Relaxed structures: In2Ga2AlAs5

The Ga and In atoms of In2Ga2AlAs5 were arranged in different patterns on the sites that they share. All patterns used one cell of 20 atoms with 8 of these sites, and the atoms and the lattice relaxed.

In2Ga2AlAs5 (R3m), R3m order with 43% unlike pairs, relaxed in PBEsol:
{"group": "R3m", "cell": {"a": 4.125, "c": 50.664}, "sites": [["Al", "3a", 0, 0, 0.5984], ["As", "3a", 0, 0, 0.0515], ["As", "3a", 0, 0, 0.2501], ["As", "3a", 0, 0, 0.4481], ["As", "3a", 0, 0, 0.6466], ["As", "3a", 0, 0, 0.8529], ["Ga", "3a", 0, 0, 0.2015], ["Ga", "3a", 0, 0, 0.3999], ["In", "3a", 0, 0, 0.8011], ["In", "3a", 0, 0, 0.9996]]}

In2Ga2AlAs5 (R3m), R3m order with 29% unlike pairs, relaxed in PBEsol:
{"group": "R3m", "cell": {"a": 4.125, "c": 50.572}, "sites": [["Al", "3a", 0, 0, 0.4001], ["As", "3a", 0, 0, 0.1531], ["As", "3a", 0, 0, 0.3517], ["As", "3a", 0, 0, 0.5498], ["As", "3a", 0, 0, 0.7482], ["As", "3a", 0, 0, 0.9468], ["Ga", "3a", 0, 0, 0.2014], ["Ga", "3a", 0, 0, 0.5984], ["In", "3a", 0, 0, 0.8003], ["In", "3a", 0, 0, 0.9988]]}

In2Ga2AlAs5 (R3m), R3m order with 21% unlike pairs, relaxed in PBEsol:
{"group": "R3m", "cell": {"a": 4.126, "c": 101.291}, "sites": [["Al", "3a", 0, 0, 0.2991], ["Al", "3a", 0, 0, 0.8029], ["As", "3a", 0, 0, 0.0217], ["As", "3a", 0, 0, 0.1288], ["As", "3a", 0, 0, 0.224], ["As", "3a", 0, 0, 0.3234], ["As", "3a", 0, 0, 0.4263], ["As", "3a", 0, 0, 0.5257], ["As", "3a", 0, 0, 0.625], ["As", "3a", 0, 0, 0.724], ["As", "3a", 0, 0, 0.8272], ["As", "3a", 0, 0, 0.9264], ["Ga", "3a", 0, 0, 0.1999], ["Ga", "3a", 0, 0, 0.5015], ["Ga", "3a", 0, 0, 0.6006], ["Ga", "3a", 0, 0, 0.9976], ["In", "3a", 0, 0, 0.1028], ["In", "3a", 0, 0, 0.4005], ["In", "3a", 0, 0, 0.6981], ["In", "3a", 0, 0, 0.9004]]}

In2Ga2AlAs5 (R3m), R3m order with 14% unlike pairs, relaxed in PBEsol:
{"group": "R3m", "cell": {"a": 4.126, "c": 101.312}, "sites": [["Al", "3a", 0, 0, 0.2002], ["Al", "3a", 0, 0, 0.7002], ["As", "3a", 0, 0, 0.0768], ["As", "3a", 0, 0, 0.1759], ["As", "3a", 0, 0, 0.2714], ["As", "3a", 0, 0, 0.3743], ["As", "3a", 0, 0, 0.4774], ["As", "3a", 0, 0, 0.5729], ["As", "3a", 0, 0, 0.6761], ["As", "3a", 0, 0, 0.7791], ["As", "3a", 0, 0, 0.8743], ["As", "3a", 0, 0, 0.9738], ["Ga", "3a", 0, 0, 0.5017], ["Ga", "3a", 0, 0, 0.5971], ["Ga", "3a", 0, 0, 0.8032], ["Ga", "3a", 0, 0, 0.8986], ["In", "3a", 0, 0, 0.1027], ["In", "3a", 0, 0, 0.2973], ["In", "3a", 0, 0, 0.4003], ["In", "3a", 0, 0, 0.9996]]}
